Relaxed structures: Ta4Rh

Biaxial strain was applied to Ta4Rh in the (001) plane. Positive strain is tensile. The atoms and the rest of the lattice relaxed, so that the only stress is the imposed one.

Ta4Rh (I4/m), relaxed in r2SCAN (VASP):
{"group": "I4/m", "cell": {"a": 7.183, "c": 3.321}, "sites": [["Rh", "2a", 0, 0, 0], ["Ta", "8h", 0.0983, 0.7015, 0.5]]}

Ta4Rh (I4/m), relaxed in PBEsol (GPAW):
{"group": "I4/m", "cell": {"a": 7.135, "c": 3.305}, "sites": [["Rh", "2a", 0, 0, 0], ["Ta", "8h", 0.0988, 0.7013, 0.5]]}

Ta4Rh (I4/m), -3% biaxial strain in the (001) plane, relaxed in r2SCAN (VASP):
{"group": "I4/m", "cell": {"a": 6.967, "c": 3.439}, "sites": [["Rh", "2a", 0, 0, 0], ["Ta", "8h", 0.0991, 0.7013, 0.5]]}

Ta4Rh (I4/m), -3% biaxial strain in the (001) plane, relaxed in PBEsol (GPAW):
{"group": "I4/m", "cell": {"a": 6.922, "c": 3.424}, "sites": [["Rh", "2a", 0, 0, 0], ["Ta", "8h", 0.0994, 0.7011, 0.5]]}

Ta4Rh (I4/m), -1.5% biaxial strain in the (001) plane, relaxed in r2SCAN (VASP):
{"group": "I4/m", "cell": {"a": 7.075, "c": 3.378}, "sites": [["Rh", "2a", 0, 0, 0], ["Ta", "8h", 0.0987, 0.7013, 0.5]]}

Ta4Rh (I4/m), -1.5% biaxial strain in the (001) plane, relaxed in PBEsol (GPAW):
{"group": "I4/m", "cell": {"a": 7.029, "c": 3.362}, "sites": [["Rh", "2a", 0, 0, 0], ["Ta", "8h", 0.0991, 0.7011, 0.5]]}

Ta4Rh (I4/m), +1.5% biaxial strain in the (001) plane, relaxed in r2SCAN (VASP):
{"group": "I4/m", "cell": {"a": 7.29, "c": 3.268}, "sites": [["Rh", "2a", 0, 0, 0], ["Ta", "8h", 0.0981, 0.7017, 0.5]]}

Ta4Rh (I4/m), +1.5% biaxial strain in the (001) plane, relaxed in PBEsol (GPAW):
{"group": "I4/m", "cell": {"a": 7.243, "c": 3.251}, "sites": [["Rh", "2a", 0, 0, 0], ["Ta", "8h", 0.0985, 0.7016, 0.5]]}

Ta4Rh (I4/m), +3% biaxial strain in the (001) plane, relaxed in r2SCAN (VASP):
{"group": "I4/m", "cell": {"a": 7.398, "c": 3.204}, "sites": [["Rh", "2a", 0, 0, 0], ["Ta", "8h", 0.0975, 0.7023, 0.5]]}

Ta4Rh (I4/m), +3% biaxial strain in the (001) plane, relaxed in PBEsol (GPAW):
{"group": "I4/m", "cell": {"a": 7.35, "c": 3.192}, "sites": [["Rh", "2a", 0, 0, 0], ["Ta", "8h", 0.0979, 0.702, 0.5]]}

Ta4Rh (I4/m), +3% biaxial strain in the (001) plane, other dimensions held, relaxed in r2SCAN (VASP):
{"group": "I4/m", "cell": {"a": 7.398, "c": 3.321}, "sites": [["Rh", "2a", 0, 0, 0], ["Ta", "8h", 0.0976, 0.7015, 0.5]]}

Ta4Rh (I4/m), +3% biaxial strain in the (001) plane, other dimensions held, relaxed in PBEsol (GPAW):
{"group": "I4/m", "cell": {"a": 7.35, "c": 3.305}, "sites": [["Rh", "2a", 0, 0, 0], ["Ta", "8h", 0.098, 0.7014, 0.5]]}
